Relaxed structures: GaAl6P4As3

Biaxial strain was applied to GaAl6P4As3 in the (11-20) plane. Positive strain is tensile. Indices refer to the conventional cell of the ordered crystal (R3m). The atoms and the rest of the lattice relaxed, so that the only stress is the imposed one.

GaAl6P4As3 (R3m), relaxed in PBEsol:
{"group": "R3m", "cell": {"a": 3.926, "c": 67.342}, "sites": [["Al", "3a", 0, 0, 0.0004], ["Al", "3a", 0, 0, 0.1424], ["Al", "3a", 0, 0, 0.2845], ["Al", "3a", 0, 0, 0.5714], ["Al", "3a", 0, 0, 0.7164], ["Al", "3a", 0, 0, 0.8555], ["As", "3a", 0, 0, 0.535], ["As", "3a", 0, 0, 0.6799], ["As", "3a", 0, 0, 0.964], ["Ga", "3a", 0, 0, 0.4293], ["P", "3a", 0, 0, 0.1073], ["P", "3a", 0, 0, 0.2493], ["P", "3a", 0, 0, 0.3942], ["P", "3a", 0, 0, 0.8203]]}

GaAl6P4As3 (R3m), -2% biaxial strain in the (11-20) plane, relaxed in PBEsol:
{"group": "Cm", "cell": {"a": 6.664, "b": 3.98, "c": 22.11, "beta": 95.77}, "sites": [["Al", "2a", 0.0029, 0, 0.0017], ["Al", "2a", 0.0731, 0.5, 0.7147], ["Al", "2a", 0.1439, 0, 0.4277], ["Al", "2a", 0.2194, 0.5, 0.1495], ["Al", "2a", 0.2862, 0, 0.8539], ["Al", "2a", 0.3571, 0.5, 0.5668], ["As", "2a", 0.0323, 0.5, 0.6047], ["As", "2a", 0.1781, 0.5, 0.0394], ["As", "2a", 0.4614, 0.5, 0.8917], ["Ga", "2a", 0.4313, 0, 0.2884], ["P", "2a", 0.1059, 0, 0.3215], ["P", "2a", 0.2471, 0, 0.7475], ["P", "2a", 0.3178, 0.5, 0.4604], ["P", "2a", 0.3934, 0, 0.1822]]}

GaAl6P4As3 (R3m), -2% biaxial strain in the (11-20) plane, relaxed in r2SCAN:
{"group": "Cm", "cell": {"a": 6.673, "b": 3.981, "c": 22.137, "beta": 95.77}, "sites": [["Al", "2a", 0.0029, 0, 0.0016], ["Al", "2a", 0.0731, 0.5, 0.7147], ["Al", "2a", 0.1439, 0, 0.4278], ["Al", "2a", 0.2186, 0.5, 0.1491], ["Al", "2a", 0.286, 0, 0.8541], ["Al", "2a", 0.3572, 0.5, 0.5671], ["As", "2a", 0.0327, 0.5, 0.6048], ["As", "2a", 0.1783, 0.5, 0.0391], ["As", "2a", 0.4614, 0.5, 0.8918], ["Ga", "2a", 0.4311, 0, 0.2882], ["P", "2a", 0.106, 0, 0.3216], ["P", "2a", 0.2475, 0, 0.7477], ["P", "2a", 0.3183, 0.5, 0.4607], ["P", "2a", 0.3929, 0, 0.1819]]}

GaAl6P4As3 (R3m), -1% biaxial strain in the (11-20) plane, relaxed in PBEsol:
{"group": "Cm", "cell": {"a": 6.732, "b": 3.952, "c": 22.336, "beta": 95.77}, "sites": [["Al", "2a", 0.0016, 0, 0.0015], ["Al", "2a", 0.0722, 0.5, 0.7145], ["Al", "2a", 0.1431, 0, 0.4274], ["Al", "2a", 0.2177, 0.5, 0.1493], ["Al", "2a", 0.2853, 0, 0.8537], ["Al", "2a", 0.3563, 0.5, 0.5666], ["As", "2a", 0.0338, 0.5, 0.6049], ["As", "2a", 0.1791, 0.5, 0.0396], ["As", "2a", 0.4628, 0.5, 0.8919], ["Ga", "2a", 0.4302, 0, 0.2882], ["P", "2a", 0.1066, 0, 0.3216], ["P", "2a", 0.2483, 0, 0.7478], ["P", "2a", 0.3192, 0.5, 0.4607], ["P", "2a", 0.3938, 0, 0.1824]]}

GaAl6P4As3 (R3m), -1% biaxial strain in the (11-20) plane, relaxed in r2SCAN:
{"group": "Cm", "cell": {"a": 6.741, "b": 3.955, "c": 22.363, "beta": 95.77}, "sites": [["Al", "2a", 0.0015, 0, 0.0014], ["Al", "2a", 0.0722, 0.5, 0.7145], ["Al", "2a", 0.1431, 0, 0.4275], ["Al", "2a", 0.2173, 0.5, 0.1489], ["Al", "2a", 0.2853, 0, 0.8539], ["Al", "2a", 0.3564, 0.5, 0.5669], ["As", "2a", 0.0339, 0.5, 0.6049], ["As", "2a", 0.179, 0.5, 0.0393], ["As", "2a", 0.4629, 0.5, 0.8919], ["Ga", "2a", 0.4301, 0, 0.288], ["P", "2a", 0.1067, 0, 0.3217], ["P", "2a", 0.2485, 0, 0.748], ["P", "2a", 0.3194, 0.5, 0.461], ["P", "2a", 0.3936, 0, 0.1821]]}

GaAl6P4As3 (R3m), +1% biaxial strain in the (11-20) plane, relaxed in PBEsol:
{"group": "Cm", "cell": {"a": 6.868, "b": 3.902, "c": 22.787, "beta": 95.77}, "sites": [["Al", "2a", 0.0006, 0, 0.9989], ["Al", "2a", 0.1453, 0, 0.4337], ["Al", "2a", 0.2162, 0.5, 0.1466], ["Al", "2a", 0.2847, 0, 0.8511], ["Al", "2a", 0.3583, 0.5, 0.573], ["Al", "2a", 0.4293, 0, 0.2859], ["As", "2a", 0.0349, 0, 0.1078], ["As", "2a", 0.3193, 0, 0.9601], ["As", "2a", 0.464, 0, 0.3949], ["Ga", "2a", 0.0714, 0.5, 0.7122], ["P", "2a", 0.1053, 0.5, 0.8172], ["P", "2a", 0.1788, 0, 0.5389], ["P", "2a", 0.2498, 0.5, 0.2518], ["P", "2a", 0.3921, 0.5, 0.678]]}

GaAl6P4As3 (R3m), +1% biaxial strain in the (11-20) plane, relaxed in r2SCAN:
{"group": "Cm", "cell": {"a": 6.877, "b": 3.91, "c": 22.814, "beta": 95.77}, "sites": [["Al", "2a", 0.0708, 0.5, 0.7141], ["Al", "2a", 0.1418, 0, 0.4272], ["Al", "2a", 0.2154, 0.5, 0.1486], ["Al", "2a", 0.2839, 0, 0.8536], ["Al", "2a", 0.3549, 0.5, 0.5666], ["Al", "2a", 0.4995, 0.5, 0.0011], ["As", "2a", 0.0359, 0.5, 0.6052], ["As", "2a", 0.1805, 0.5, 0.0395], ["As", "2a", 0.465, 0.5, 0.8922], ["Ga", "2a", 0.4286, 0, 0.2876], ["P", "2a", 0.1078, 0, 0.3221], ["P", "2a", 0.2501, 0, 0.7483], ["P", "2a", 0.3212, 0.5, 0.4614], ["P", "2a", 0.3946, 0, 0.1825]]}

GaAl6P4As3 (R3m), +2% biaxial strain in the (11-20) plane, relaxed in PBEsol:
{"group": "Cm", "cell": {"a": 6.936, "b": 3.881, "c": 23.013, "beta": 95.77}, "sites": [["Al", "2a", 0.0701, 0.5, 0.7139], ["Al", "2a", 0.1411, 0, 0.4269], ["Al", "2a", 0.2144, 0.5, 0.1488], ["Al", "2a", 0.2831, 0, 0.8533], ["Al", "2a", 0.3541, 0.5, 0.5662], ["Al", "2a", 0.4985, 0.5, 0.001], ["As", "2a", 0.0369, 0.5, 0.6052], ["As", "2a", 0.1814, 0.5, 0.04], ["As", "2a", 0.466, 0.5, 0.8923], ["Ga", "2a", 0.428, 0, 0.2876], ["P", "2a", 0.1084, 0, 0.3221], ["P", "2a", 0.2509, 0, 0.7484], ["P", "2a", 0.3219, 0.5, 0.4613], ["P", "2a", 0.3951, 0, 0.183]]}

GaAl6P4As3 (R3m), +2% biaxial strain in the (11-20) plane, relaxed in r2SCAN:
{"group": "Cm", "cell": {"a": 6.945, "b": 3.89, "c": 23.04, "beta": 95.77}, "sites": [["Al", "2a", 0.0702, 0.5, 0.714], ["Al", "2a", 0.1412, 0, 0.427], ["Al", "2a", 0.2147, 0.5, 0.1484], ["Al", "2a", 0.2833, 0, 0.8535], ["Al", "2a", 0.3542, 0.5, 0.5665], ["Al", "2a", 0.4988, 0.5, 0.0009], ["As", "2a", 0.0367, 0.5, 0.6053], ["As", "2a", 0.1812, 0.5, 0.0396], ["As", "2a", 0.4658, 0.5, 0.8923], ["Ga", "2a", 0.4281, 0, 0.2875], ["P", "2a", 0.1083, 0, 0.3222], ["P", "2a", 0.2507, 0, 0.7485], ["P", "2a", 0.3217, 0.5, 0.4615], ["P", "2a", 0.3951, 0, 0.1826]]}

GaAl6P4As3 (R3m), +2% biaxial strain in the (11-20) plane, other dimensions held, relaxed in PBEsol:
{"group": "Cm", "cell": {"a": 6.936, "b": 3.926, "c": 23.013, "beta": 95.77}, "sites": [["Al", "2a", 0.0706, 0.5, 0.714], ["Al", "2a", 0.1416, 0, 0.427], ["Al", "2a", 0.2152, 0.5, 0.1489], ["Al", "2a", 0.2837, 0, 0.8534], ["Al", "2a", 0.3546, 0.5, 0.5663], ["Al", "2a", 0.4993, 0.5, 0.0011], ["As", "2a", 0.0361, 0.5, 0.6051], ["As", "2a", 0.1808, 0.5, 0.0398], ["As", "2a", 0.4652, 0.5, 0.8922], ["Ga", "2a", 0.4285, 0, 0.2878], ["P", "2a", 0.108, 0, 0.3221], ["P", "2a", 0.2503, 0, 0.7483], ["P", "2a", 0.3213, 0.5, 0.4612], ["P", "2a", 0.3948, 0, 0.1828]]}

GaAl6P4As3 (R3m), +2% biaxial strain in the (11-20) plane, other dimensions held, relaxed in r2SCAN:
{"group": "Cm", "cell": {"a": 6.945, "b": 3.931, "c": 23.04, "beta": 95.77}, "sites": [["Al", "2a", 0.0707, 0.5, 0.7141], ["Al", "2a", 0.1417, 0, 0.4272], ["Al", "2a", 0.2153, 0.5, 0.1485], ["Al", "2a", 0.2838, 0, 0.8536], ["Al", "2a", 0.3547, 0.5, 0.5666], ["Al", "2a", 0.4994, 0.5, 0.001], ["As", "2a", 0.0361, 0.5, 0.6052], ["As", "2a", 0.1807, 0.5, 0.0395], ["As", "2a", 0.4651, 0.5, 0.8922], ["Ga", "2a", 0.4285, 0, 0.2876], ["P", "2a", 0.1079, 0, 0.3222], ["P", "2a", 0.2502, 0, 0.7484], ["P", "2a", 0.3212, 0.5, 0.4615], ["P", "2a", 0.3947, 0, 0.1825]]}
